Relaxed structures: LaCo2As2

In LaCo2As2, a fraction x of the As atoms was replaced by Sb. Every composition used one cell of 10 atoms with 4 of these sites, and the atoms and the lattice relaxed.

LaCo2As2 (Fmmm), spin-polarized, relaxed in r2SCAN:
{"group": "Fmmm", "cell": {"a": 5.765, "b": 5.767, "c": 10.373}, "sites": [["As", "8i", 0, 0, 0.359], ["Co", "8f", 0.25, 0.25, 0.25], ["La", "4a", 0, 0, 0]]}

LaCo2As2 (Fmmm), spin-polarized, relaxed in PBEsol:
{"group": "Fmmm", "cell": {"a": 5.683, "b": 5.685, "c": 10.271}, "sites": [["As", "8i", 0, 0, 0.3623], ["Co", "8f", 0.25, 0.25, 0.25], ["La", "4a", 0, 0, 0]]}

LaCo2As2 (started in Fmmm), spin-polarized, relaxed in r2SCAN+rVV10:
{"group": "I4/mmm", "cell": {"a": 4.069, "c": 10.269}, "sites": [["As", "4e", 0, 0, 0.36], ["Co", "4d", 0, 0.5, 0.25], ["La", "2a", 0, 0, 0]]}

LaCo2As2 (Fmmm), spin-polarized, relaxed in HSE12s (doubtful):
{"group": "Fmmm", "cell": {"a": 5.859, "b": 5.862, "c": 11.25}, "sites": [["As", "8i", 0, 0, 0.3711], ["Co", "8f", 0.25, 0.25, 0.25], ["La", "4a", 0, 0, 0]]}

LaCo2As2 (Fmmm), spin-polarized, relaxed in HSE06 (doubtful):
{"group": "Fmmm", "cell": {"a": 5.842, "b": 5.849, "c": 10.94}, "sites": [["As", "8i", 0, 0, 0.3656], ["Co", "8f", 0.25, 0.25, 0.25], ["La", "4a", 0, 0, 0]]}

La2Co4SbAs3 (Amm2), spin-polarized, relaxed in PBEsol:
{"group": "Amm2", "cell": {"a": 5.809, "b": 5.8, "c": 10.305}, "sites": [["As", "2a", 0, 0, 0.3575], ["As", "2b", 0.5, 0, 0.1322], ["As", "2b", 0.5, 0, 0.8608], ["Co", "8f", 0.2639, 0.2373, 0.2552], ["La", "2a", 0, 0, 0.9947], ["La", "2b", 0.5, 0, 0.4973], ["Sb", "2a", 0, 0, 0.6366]]}

La2Co4SbAs3 (Amm2), spin-polarized, relaxed in r2SCAN+rVV10:
{"group": "Amm2", "cell": {"a": 5.875, "b": 5.865, "c": 10.32}, "sites": [["As", "2a", 0, 0, 0.3554], ["As", "2b", 0.5, 0, 0.1364], ["As", "2b", 0.5, 0, 0.8597], ["Co", "8f", 0.2623, 0.2393, 0.2551], ["La", "2a", 0, 0, 0.9945], ["La", "2b", 0.5, 0, 0.4968], ["Sb", "2a", 0, 0, 0.6366]]}

LaCo2SbAs (Fmm2), spin-polarized, relaxed in r2SCAN:
{"group": "Fmm2", "cell": {"a": 5.967, "b": 5.968, "c": 10.567}, "sites": [["As", "4a", 0, 0, 0.3549], ["Co", "8b", 0.25, 0.25, 0.2609], ["La", "4a", 0, 0, 0.99], ["Sb", "4a", 0, 0, 0.6334]]}

LaCo2SbAs (Fmm2), spin-polarized, relaxed in PBEsol:
{"group": "Fmm2", "cell": {"a": 5.864, "b": 5.869, "c": 10.538}, "sites": [["As", "4a", 0, 0, 0.3571], ["Co", "8b", 0.25, 0.25, 0.2608], ["La", "4a", 0, 0, 0.9901], ["Sb", "4a", 0, 0, 0.6311]]}

LaCo2SbAs (Fmm2), spin-polarized, relaxed in r2SCAN+rVV10:
{"group": "Fmm2", "cell": {"a": 5.946, "b": 5.947, "c": 10.5}, "sites": [["As", "4a", 0, 0, 0.3555], ["Co", "8b", 0.25, 0.25, 0.2607], ["La", "4a", 0, 0, 0.9903], ["Sb", "4a", 0, 0, 0.6328]]}

LaCo2SbAs (Fmm2), spin-polarized, relaxed in HSE12s (doubtful):
{"group": "Fmm2", "cell": {"a": 6.02, "b": 6.021, "c": 11.711}, "sites": [["As", "4a", 0, 0, 0.6325], ["Co", "8b", 0.25, 0.25, 0.2406], ["La", "4a", 0, 0, 0.0109], ["Sb", "4a", 0, 0, 0.3755]]}

LaCo2SbAs (Fmm2), spin-polarized, relaxed in HSE06 (doubtful):
{"group": "Fmm2", "cell": {"a": 6.008, "b": 6.017, "c": 11.368}, "sites": [["As", "4a", 0, 0, 0.638], ["Co", "8b", 0.25, 0.25, 0.2395], ["La", "4a", 0, 0, 0.0118], ["Sb", "4a", 0, 0, 0.3712]]}

La2Co4Sb3As (Amm2), spin-polarized, relaxed in PBEsol:
{"group": "Amm2", "cell": {"a": 5.998, "b": 5.997, "c": 10.546}, "sites": [["As", "2b", 0.5, 0, 0.8655], ["Co", "8f", 0.2665, 0.234, 0.7558], ["La", "2a", 0, 0, 0.993], ["La", "2b", 0.5, 0, 0.4953], ["Sb", "2a", 0, 0, 0.3541], ["Sb", "2a", 0, 0, 0.6353], ["Sb", "2b", 0.5, 0, 0.1337]]}

La2Co4Sb3As (Amm2), spin-polarized, relaxed in r2SCAN+rVV10:
{"group": "Amm2", "cell": {"a": 6.075, "b": 6.07, "c": 10.528}, "sites": [["As", "2b", 0.5, 0, 0.8609], ["Co", "8f", 0.2649, 0.2374, 0.7556], ["La", "2a", 0, 0, 0.9942], ["La", "2b", 0.5, 0, 0.495], ["Sb", "2a", 0, 0, 0.3556], ["Sb", "2a", 0, 0, 0.638], ["Sb", "2b", 0.5, 0, 0.1337]]}

La2Co4Sb3As (Amm2), spin-polarized, relaxed in HSE06 (doubtful):
{"group": "Amm2", "cell": {"a": 6.074, "b": 6.131, "c": 11.51}, "sites": [["As", "2b", 0.5, 0, 0.1147], ["Co", "8f", 0.263, 0.2179, 0.2462], ["La", "2a", 0, 0, 0.0115], ["La", "2b", 0.5, 0, 0.4926], ["Sb", "2a", 0, 0, 0.3858], ["Sb", "2a", 0, 0, 0.6476], ["Sb", "2b", 0.5, 0, 0.8631]]}

LaCo2Sb2 (Fmmm), spin-polarized, relaxed in r2SCAN:
{"group": "Fmmm", "cell": {"a": 6.192, "b": 6.193, "c": 10.716}, "sites": [["Co", "8f", 0.25, 0.25, 0.25], ["La", "4a", 0, 0, 0], ["Sb", "8i", 0, 0, 0.3611]]}

LaCo2Sb2 (Fmmm), spin-polarized, relaxed in PBEsol:
{"group": "Fmmm", "cell": {"a": 6.076, "b": 6.078, "c": 10.729}, "sites": [["Co", "8f", 0.25, 0.25, 0.25], ["La", "4a", 0, 0, 0], ["Sb", "8i", 0, 0, 0.3632]]}

LaCo2Sb2 (Fmmm), spin-polarized, relaxed in r2SCAN+rVV10:
{"group": "Fmmm", "cell": {"a": 6.165, "b": 6.166, "c": 10.671}, "sites": [["Co", "8f", 0.25, 0.25, 0.25], ["La", "4a", 0, 0, 0], ["Sb", "8i", 0, 0, 0.3616]]}

LaCo2Sb2 (Fmmm), spin-polarized, relaxed in HSE12s (doubtful):
{"group": "Fmmm", "cell": {"a": 6.202, "b": 6.207, "c": 12.044}, "sites": [["Co", "8f", 0.25, 0.25, 0.25], ["La", "4a", 0, 0, 0], ["Sb", "8i", 0, 0, 0.3718]]}

LaCo2Sb2 (Fmmm), spin-polarized, relaxed in HSE06 (doubtful):
{"group": "Fmmm", "cell": {"a": 6.196, "b": 6.207, "c": 11.768}, "sites": [["Co", "8f", 0.25, 0.25, 0.25], ["La", "4a", 0, 0, 0], ["Sb", "8i", 0, 0, 0.3687]]}
